Computed properties of Hg3Al (I4/mmm)

Hg3Al was modelled from Hg3Ga (I4/mmm) by replacing Ga by Al.

How was it computed?
The geometry is from PBEsol (VASP, 450 eV cutoff) under symmetry constraints. Values from the machine-learned potential PET-OMat-S follow a separate relaxation.

Computing times, on virtual CPUs of a shared server
Method | k-points | One run
PBEsol (VASP) | 9×9×9 | 55 s on 1 CPU
r2SCAN (VASP) | 9×9×9 | 4.6 min on 1 CPU
PET-OMat-S | n/a | under 1 s on 1 CPU
One run is the wall time to compute the 4-atom cell from scratch, at fixed geometry with those k-points, plus any analysis of its bands, orbitals and charges, which differs between methods.

A machine-learned potential finds that this structure, once disturbed, distorts and gains at least 73 meV per atom. The density of states is a broadened average over interpolated bands, and can be 20% or more from the value at the Fermi level itself. The Fermi velocity is from interpolated bands, which at times puts it 10 to 20% too low.

What does the calculation predict?
Formation energy (eV/atom): PBEsol gives 0.096, PET-OMat-S gives 0.159
Volume per atom (Å³): PBEsol gives 21.84, PET-OMat-S gives 24.41
Density of states at E_F (states/eV per atom): PBEsol gives 0.33
Highest phonon at Γ (cm⁻¹): PBEsol gives 117, PET-OMat-S gives 96
Mean Fermi velocity (10⁵ m/s): PBEsol gives 12.5

It has no band gap in PBEsol. Local-orbital PBE+D3(BJ) in the program CP2K has no result, as it relaxes the parent to another structure. Local-orbital WC in the program SIESTA has no result, as it relaxes the crystal to another structure.

What is known of its stability?
At 0 K, PBEsol finds no imaginary vibration at the zone centre, though PET-OMat-S finds a vibration that is very soft or unstable. In PBEsol it is unstable against its elements.

Where are the atoms?
{"space_group": "I4/mmm (No. 139)", "abc_angstrom": [4.219, 4.219, 9.818], "angles": [90, 90, 90], "sites": [["Al", "2a", 0, 0, 0], ["Hg", "4d", 0, 0.5, 0.25], ["Hg", "2b", 0, 0, 0.5]]}